Relaxed structures: ScIn2GaO6

Films of ScIn2GaO6 with (11-20) faces were cut to different thicknesses. Each has the bulk's composition, and bare surfaces. The in-plane lattice was held at the bulk's, and all atoms relaxed.

The (11-20) surface of ScIn2GaO6 (P-6m2), 3.4 Å film, relaxed in PBE (VASP):
20
Lattice="12.4179 0 0 0 5.9368 0 0 0 14.7138" pbc="T T F"
O 4.317 4.585 6.304
O 8.101 4.585 6.304
O 2.154 1.381 6.377
O 10.264 1.381 6.377
Sc 0 1.56 6.473
O 6.209 2.487 6.532
O 0 3.455 6.648
Ga 6.209 4.302 6.754
In 3.252 2.973 7.13
In 9.166 2.973 7.13
In 3.252 0.005 7.584
In 9.166 0.005 7.584
Ga 6.209 1.334 7.96
O 0 0.487 8.066
Sc 0 4.528 8.241
O 6.209 5.455 8.182
O 2.154 4.35 8.337
O 10.264 4.35 8.337
O 4.317 1.617 8.41
O 8.101 1.617 8.41

The (11-20) surface of ScIn2GaO6 (P-6m2), 5.1 Å film, relaxed in PBE (VASP):
30
Lattice="12.4179 0 0 0 5.9368 0 0 0 16.4276" pbc="T T F"
O 2.117 1.254 6.421
O 10.301 1.254 6.421
O 4.328 4.731 6.384
O 8.09 4.731 6.384
Sc 0 1.424 6.461
O 0 3.302 6.524
O 6.209 2.61 6.566
In 3.297 2.939 6.602
In 9.121 2.939 6.602
Ga 6.209 4.463 6.684
In 3.146 0.01 8.214
In 9.272 0.01 8.214
O 0 0.404 8.214
Ga 6.209 1.685 8.214
O 4.216 1.799 8.214
O 8.202 1.799 8.214
O 2.2 4.081 8.214
O 10.218 4.081 8.214
Sc 0 4.282 8.214
O 6.209 5.67 8.214
Ga 6.209 4.463 9.744
In 3.297 2.939 9.825
In 9.121 2.939 9.825
O 6.209 2.61 9.861
O 0 3.302 9.904
O 2.117 1.254 10.007
O 10.301 1.254 10.007
Sc 0 1.424 9.967
O 4.328 4.731 10.044
O 8.09 4.731 10.044

The (11-20) surface of ScIn2GaO6 (P-6m2), 6.9 Å film, relaxed in PBE (VASP):
40
Lattice="12.4179 0 0 0 5.9368 0 0 0 18.1414" pbc="T T F"
O 2.151 1.232 6.422
O 10.267 1.232 6.422
Sc 0 1.34 6.414
O 4.322 4.756 6.405
O 8.096 4.756 6.405
O 0 3.21 6.492
O 6.209 2.685 6.602
Ga 6.209 4.533 6.745
In 3.304 2.942 6.752
In 9.114 2.942 6.752
In 3.175 5.928 8.006
In 9.243 5.928 8.006
O 0 0.299 8.134
Ga 6.209 1.771 8.224
O 2.136 4.055 8.207
O 10.281 4.055 8.207
Sc 0 4.203 8.17
O 6.209 5.76 8.227
O 4.224 1.84 8.35
O 8.194 1.84 8.35
O 4.224 4.808 9.792
O 8.194 4.808 9.792
O 2.136 1.086 9.935
O 10.281 1.086 9.935
O 6.209 2.792 9.914
Ga 6.209 4.739 9.917
Sc 0 1.234 9.971
O 0 3.267 10.007
In 3.175 2.96 10.136
In 9.243 2.96 10.136
Ga 6.209 1.565 11.396
In 3.304 5.911 11.389
In 9.114 5.911 11.389
O 6.209 5.653 11.54
O 0 0.241 11.649
O 4.322 1.787 11.737
O 8.096 1.787 11.737
O 2.151 4.2 11.72
O 10.267 4.2 11.72
Sc 0 4.308 11.728
